Relaxed structures: CuInSn6

A uniaxial stress strained CuInSn6 along [1-100]. Positive strain is tensile. Indices refer to the conventional cell of the ordered crystal (R-3). The atoms and the rest of the lattice relaxed, so that the only stress is the imposed one.

CuInSn6 (R-3), relaxed in r2SCAN (our DFT code):
{"group": "R-3", "cell": {"a": 6.897, "c": 15.109}, "sites": [["Cu", "3a", 0, 0, 0], ["In", "3b", 0, 0, 0.5], ["Sn", "18f", 0.0335, 0.7507, 0.7421]]}

CuInSn6 (R-3), relaxed in PBEsol (our DFT code):
{"group": "R-3", "cell": {"a": 6.921, "c": 14.539}, "sites": [["Cu", "3a", 0, 0, 0], ["In", "3b", 0, 0, 0.5], ["Sn", "18f", 0.0325, 0.7501, 0.7423]]}

CuInSn6 (R-3), relaxed in optB88-vdW (VASP):
{"group": "R-3", "cell": {"a": 7.045, "c": 14.943}, "sites": [["Cu", "3a", 0, 0, 0], ["In", "3b", 0, 0, 0.5], ["Sn", "18f", 0.033, 0.7515, 0.742]]}

CuInSn6 (R-3), relaxed in HSE06 (our DFT code):
{"group": "R-3", "cell": {"a": 6.877, "c": 15.26}, "sites": [["Cu", "3a", 0, 0, 0], ["In", "3b", 0, 0, 0.5], ["Sn", "18f", 0.0356, 0.7544, 0.7434]]}

CuInSn6 (R-3), relaxed in LDA (SIESTA):
{"group": "R-3", "cell": {"a": 6.863, "c": 14.57}, "sites": [["Cu", "3a", 0, 0, 0], ["In", "3b", 0, 0, 0.5], ["Sn", "18f", 0.0323, 0.7489, 0.7428]]}

CuInSn6 (R-3), -1.2% uniaxial strain along [1-100], relaxed in r2SCAN (our DFT code):
{"group": "P-1", "cell": {"a": 6.409, "b": 6.438, "c": 6.484, "alpha": 64.77, "beta": 64.2, "gamma": 64.19}, "sites": [["Cu", "1a", 0, 0, 0], ["In", "1h", 0.5, 0.5, 0.5], ["Sn", "2i", 0.0128, 0.2228, 0.5425], ["Sn", "2i", 0.2248, 0.5421, 0.0046], ["Sn", "2i", 0.4618, 0.9918, 0.7786]]}

CuInSn6 (R-3), -1.2% uniaxial strain along [1-100], relaxed in PBEsol (our DFT code):
{"group": "P-1", "cell": {"a": 6.249, "b": 6.306, "c": 6.328, "alpha": 66.8, "beta": 66.16, "gamma": 66.34}, "sites": [["Cu", "1a", 0, 0, 0], ["In", "1h", 0.5, 0.5, 0.5], ["Sn", "2i", 0.011, 0.2239, 0.5413], ["Sn", "2i", 0.2258, 0.542, 0.0053], ["Sn", "2i", 0.4628, 0.9941, 0.775]]}

CuInSn6 (R-3), -1.2% uniaxial strain along [1-100], relaxed in HSE06 (our DFT code):
{"group": "P-1", "cell": {"a": 6.44, "b": 6.486, "c": 6.493, "alpha": 64.2, "beta": 63.67, "gamma": 63.63}, "sites": [["Cu", "1a", 0, 0, 0], ["In", "1h", 0.5, 0.5, 0.5], ["Sn", "2i", 0.0131, 0.2203, 0.5388], ["Sn", "2i", 0.2216, 0.5394, 0.0086], ["Sn", "2i", 0.463, 0.991, 0.7815]]}

CuInSn6 (R-3), -1.2% uniaxial strain along [1-100], relaxed in LDA (SIESTA):
{"group": "P-1", "cell": {"a": 6.243, "b": 6.286, "c": 6.311, "alpha": 66.37, "beta": 65.7, "gamma": 65.85}, "sites": [["Cu", "1a", 0, 0, 0], ["In", "1h", 0.5, 0.5, 0.5], ["Sn", "2i", 0.0088, 0.2238, 0.5417], ["Sn", "2i", 0.2254, 0.5419, 0.0037], ["Sn", "2i", 0.4621, 0.9953, 0.7756]]}

CuInSn6 (R-3), -2.4% uniaxial strain along [1-100], relaxed in r2SCAN (our DFT code):
{"group": "P-1", "cell": {"a": 6.028, "b": 6.399, "c": 6.935, "alpha": 65.26, "beta": 65.26, "gamma": 65.03}, "sites": [["Cu", "1a", 0, 0, 0], ["In", "1h", 0.5, 0.5, 0.5], ["Sn", "2i", 0.0355, 0.231, 0.5814], ["Sn", "2i", 0.2354, 0.5671, 0.9477], ["Sn", "2i", 0.4727, 0.0412, 0.2102]]}

CuInSn6 (R-3), -2.4% uniaxial strain along [1-100], relaxed in PBEsol (our DFT code):
{"group": "P-1", "cell": {"a": 6.235, "b": 6.31, "c": 6.383, "alpha": 66.85, "beta": 65.4, "gamma": 65.77}, "sites": [["Cu", "1a", 0, 0, 0], ["In", "1h", 0.5, 0.5, 0.5], ["Sn", "2i", 0.013, 0.2229, 0.5442], ["Sn", "2i", 0.2264, 0.5421, 0.0024], ["Sn", "2i", 0.4652, 0.9942, 0.7767]]}

CuInSn6 (R-3), -2.4% uniaxial strain along [1-100], relaxed in HSE06 (our DFT code):
{"group": "P-1", "cell": {"a": 5.89, "b": 6.416, "c": 6.958, "alpha": 65.65, "beta": 65.48, "gamma": 66.16}, "sites": [["Cu", "1a", 0, 0, 0], ["In", "1h", 0.5, 0.5, 0.5], ["Sn", "2i", 0.0374, 0.2355, 0.5891], ["Sn", "2i", 0.2406, 0.5706, 0.946], ["Sn", "2i", 0.4388, 0.0392, 0.2202]]}

CuInSn6 (R-3), -2.4% uniaxial strain along [1-100], relaxed in LDA (SIESTA):
{"group": "P-1", "cell": {"a": 5.995, "b": 6.231, "c": 6.712, "alpha": 66.17, "beta": 65.74, "gamma": 66.09}, "sites": [["Cu", "1a", 0, 0, 0], ["In", "1h", 0.5, 0.5, 0.5], ["Sn", "2i", 0.0233, 0.2245, 0.5731], ["Sn", "2i", 0.2335, 0.558, 0.9604], ["Sn", "2i", 0.4941, 0.0283, 0.2139]]}

CuInSn6 (R-3), -3.6% uniaxial strain along [1-100], relaxed in r2SCAN (our DFT code) (doubtful):
{"group": "P-1", "cell": {"a": 6.02, "b": 6.433, "c": 6.957, "alpha": 65.1, "beta": 64.62, "gamma": 64.22}, "sites": [["Cu", "1a", 0, 0, 0], ["In", "1h", 0.5, 0.5, 0.5], ["Sn", "2i", 0.0354, 0.2324, 0.5823], ["Sn", "2i", 0.236, 0.567, 0.9481], ["Sn", "2i", 0.4725, 0.0403, 0.2097]]}

CuInSn6 (R-3), -3.6% uniaxial strain along [1-100], relaxed in PBEsol (our DFT code):
{"group": "P-1", "cell": {"a": 6.202, "b": 6.224, "c": 6.632, "alpha": 66.69, "beta": 64.86, "gamma": 64.79}, "sites": [["Cu", "1a", 0, 0, 0], ["In", "1h", 0.5, 0.5, 0.5], ["Sn", "2i", 0.019, 0.219, 0.5627], ["Sn", "2i", 0.2304, 0.5446, 0.9786], ["Sn", "2i", 0.4812, 0.9769, 0.7875]]}

CuInSn6 (R-3), -3.6% uniaxial strain along [1-100], relaxed in optB88-vdW (VASP):
{"group": "P-1", "cell": {"a": 6.107, "b": 6.431, "c": 6.956, "alpha": 65.77, "beta": 65.11, "gamma": 65.41}, "sites": [["Cu", "1a", 0, 0, 0], ["In", "1h", 0.5, 0.5, 0.5], ["Sn", "2i", 0.0288, 0.2275, 0.5775], ["Sn", "2i", 0.2346, 0.5604, 0.9573], ["Sn", "2i", 0.4848, 0.0325, 0.2129]]}

CuInSn6 (R-3), -3.6% uniaxial strain along [1-100], relaxed in LDA (SIESTA):
{"group": "P-1", "cell": {"a": 5.502, "b": 6.441, "c": 6.943, "alpha": 65.68, "beta": 68.14, "gamma": 66.49}, "sites": [["Cu", "1a", 0, 0, 0], ["In", "1h", 0.5, 0.5, 0.5], ["Sn", "2i", 0.0859, 0.2312, 0.5929], ["Sn", "2i", 0.2404, 0.5953, 0.9244], ["Sn", "2i", 0.372, 0.0443, 0.2156]]}

CuInSn6 (R-3), -3.6% uniaxial strain along [1-100], other dimensions held, relaxed in r2SCAN (our DFT code):
{"group": "P-1", "cell": {"a": 6.335, "b": 6.401, "c": 6.401, "alpha": 65.17, "beta": 63.58, "gamma": 63.58}, "sites": [["Cu", "1a", 0, 0, 0], ["In", "1h", 0.5, 0.5, 0.5], ["Sn", "2i", 0.0138, 0.5405, 0.2201], ["Sn", "2i", 0.2258, 0.0059, 0.541], ["Sn", "2i", 0.4606, 0.7791, 0.9994]]}

CuInSn6 (R-3), -3.6% uniaxial strain along [1-100], other dimensions held, relaxed in PBEsol (our DFT code):
{"group": "P-1", "cell": {"a": 6.191, "b": 6.259, "c": 6.259, "alpha": 67.13, "beta": 65.5, "gamma": 65.5}, "sites": [["Cu", "1a", 0, 0, 0], ["In", "1h", 0.5, 0.5, 0.5], ["Sn", "2i", 0.0112, 0.5398, 0.2235], ["Sn", "2i", 0.2266, 0.0045, 0.5404], ["Sn", "2i", 0.4622, 0.7754, 0.9982]]}

CuInSn6 (R-3), -3.6% uniaxial strain along [1-100], other dimensions held, relaxed in HSE06 (our DFT code):
{"group": "P-1", "cell": {"a": 6.369, "b": 6.434, "c": 6.434, "alpha": 64.58, "beta": 63.0, "gamma": 63.0}, "sites": [["Cu", "1a", 0, 0, 0], ["In", "1h", 0.5, 0.5, 0.5], ["Sn", "2i", 0.0132, 0.5394, 0.2204], ["Sn", "2i", 0.2233, 0.0056, 0.5398], ["Sn", "2i", 0.463, 0.7827, 0.9965]]}

CuInSn6 (R-3), -3.6% uniaxial strain along [1-100], other dimensions held, relaxed in LDA (SIESTA):
{"group": "P-1", "cell": {"a": 6.178, "b": 6.245, "c": 6.245, "alpha": 66.68, "beta": 65.05, "gamma": 65.05}, "sites": [["Cu", "1a", 0, 0, 0], ["In", "1h", 0.5, 0.5, 0.5], ["Sn", "2i", 0.0093, 0.5407, 0.2232], ["Sn", "2i", 0.2262, 0.0031, 0.5408], ["Sn", "2i", 0.4621, 0.7756, 0.9993]]}
